Relaxed structures: Cr2PAs

In Cr2PAs, every As atom was replaced by Si, Ge, Sb or Bi. Each began in the structure of Cr2PAs, and the atoms and the lattice relaxed within its symmetry.

Cr2PSb (P-6m2), spin-polarized, not the ground state, unstable to distortion according to a learned potential, relaxed in PBE (VASP):
{"group": "P-6m2", "cell": {"a": 3.538, "c": 6.177}, "sites": [["Cr", "2i", "2/3", "1/3", 0.2104], ["P", "1a", 0, 0, 0], ["Sb", "1d", "1/3", "2/3", 0.5]]}

Cr2PSb (P-6m2), held on the lattice of Cr2PAs, spin-polarized, relaxed in PBE (VASP):
{"group": "P-6m2", "cell": {"a": 3.521, "c": 5.562}, "sites": [["Cr", "2i", "2/3", "1/3", 0.2178], ["P", "1a", 0, 0, 0], ["Sb", "1d", "1/3", "2/3", 0.5]]}
